Relaxed structures: Pt3Fe

In Pt3Fe, one Fe atom in 8 was replaced by Al or Co. All runs used one cell of 32 atoms, in which the atoms and the lattice relaxed.

Al substituting for Fe in Pt3Fe (P4/mmm), 1 in 8, spin-polarized, relaxed in LDA (VASP):
{"group": "I4/mmm", "cell": {"a": 7.689, "c": 15.251}, "sites": [["Al", "2a", 0, 0, 0], ["Fe", "2b", 0, 0, 0.5], ["Fe", "4c", 0, 0.5, 0], ["Fe", "4d", 0, 0.5, 0.25], ["Fe", "4e", 0, 0, 0.2505], ["Pt", "8f", 0.25, 0.25, 0.25], ["Pt", "8h", 0.249, 0.249, 0.5], ["Pt", "16n", 0, 0.2503, 0.1254], ["Pt", "16n", 0, 0.2504, 0.3748]]}

Co substituting for Fe in Pt3Fe (P4/mmm), 1 in 8, spin-polarized, relaxed in LDA (VASP):
{"group": "I4/mmm", "cell": {"a": 7.675, "c": 15.219}, "sites": [["Co", "2a", 0, 0, 0], ["Fe", "2b", 0, 0, 0.5], ["Fe", "4c", 0, 0.5, 0], ["Fe", "4d", 0, 0.5, 0.25], ["Fe", "4e", 0, 0, 0.2498], ["Pt", "8f", 0.25, 0.25, 0.25], ["Pt", "8h", 0.2495, 0.2495, 0.5], ["Pt", "16n", 0, 0.2495, 0.1247], ["Pt", "16n", 0, 0.2502, 0.3749]]}
